Relaxed structures: LiO3

In LiO3, a fraction x of the Li atoms was replaced by Na. Every composition used one cell of 12 atoms with 3 of these sites, and the atoms and the lattice relaxed.

LiO3 (Imm2), relaxed in BLYP (VASP):
{"group": "Imm2", "cell": {"a": 2.847, "b": 5.051, "c": 5.732}, "sites": [["Li", "2a", 0, 0, 0.0031], ["O", "2a", 0, 0, 0.4945], ["O", "4d", 0, 0.2254, 0.3581]]}

LiO3 (Imm2), relaxed in SCAN+rVV10 (VASP):
{"group": "Imm2", "cell": {"a": 2.696, "b": 4.975, "c": 5.392}, "sites": [["Li", "2b", 0, 0.5, 0.0037], ["O", "2b", 0, 0.5, 0.4994], ["O", "4d", 0, 0.2766, 0.3553]]}

LiO3 (Imm2), relaxed in HSE06 (our DFT code):
{"group": "Imm2", "cell": {"a": 2.735, "b": 4.966, "c": 5.586}, "sites": [["Li", "2b", 0, 0.5, 0.0029], ["O", "2b", 0, 0.5, 0.4926], ["O", "4d", 0, 0.2813, 0.3591]]}

NaLi2O9 (Imm2), relaxed in PBEsol (our DFT code):
{"group": "Imm2", "cell": {"a": 5.046, "b": 8.729, "c": 5.729}, "sites": [["Li", "4d", 0, 0.3361, 0.9939], ["Na", "2a", 0, 0, 0.994], ["O", "2a", 0, 0, 0.4891], ["O", "4c", 0.2216, 0, 0.6198], ["O", "4d", 0, 0.3069, 0.5193], ["O", "8e", 0.2184, 0.3061, 0.6524]]}

NaLi2O9 (Imm2), relaxed in BLYP (VASP):
{"group": "Imm2", "cell": {"a": 5.125, "b": 9.097, "c": 5.914}, "sites": [["Li", "4d", 0, 0.3356, 0.9969], ["Na", "2a", 0, 0, 0.991], ["O", "2a", 0, 0, 0.4892], ["O", "4c", 0.2254, 0, 0.6196], ["O", "4d", 0, 0.3084, 0.5194], ["O", "8e", 0.2219, 0.307, 0.6517]]}

NaLi2O9 (Imm2), relaxed in HSE06 (our DFT code):
{"group": "Imm2", "cell": {"a": 5.047, "b": 8.732, "c": 5.782}, "sites": [["Li", "4d", 0, 0.3365, 0.9972], ["Na", "2a", 0, 0, 0.9929], ["O", "2a", 0, 0, 0.4921], ["O", "4c", 0.2182, 0, 0.6193], ["O", "4d", 0, 0.307, 0.5207], ["O", "8e", 0.215, 0.3069, 0.6498]]}

Na2LiO9 (Imm2), relaxed in PBEsol (our DFT code):
{"group": "Imm2", "cell": {"a": 5.145, "b": 9.349, "c": 5.893}, "sites": [["Li", "2a", 0, 0, 0.9936], ["Na", "4d", 0, 0.3269, 0.9953], ["O", "2a", 0, 0, 0.5305], ["O", "4c", 0.2144, 0, 0.6598], ["O", "4d", 0, 0.3721, 0.5029], ["O", "8e", 0.2167, 0.3635, 0.6297]]}

Na2LiO9 (Imm2), relaxed in HSE06 (our DFT code):
{"group": "Imm2", "cell": {"a": 5.126, "b": 9.43, "c": 5.956}, "sites": [["Li", "2a", 0, 0, 0.9982], ["Na", "4d", 0, 0.3267, 0.9941], ["O", "2a", 0, 0, 0.5322], ["O", "4c", 0.2124, 0, 0.6572], ["O", "4d", 0, 0.3768, 0.506], ["O", "8e", 0.2141, 0.3653, 0.6284]]}
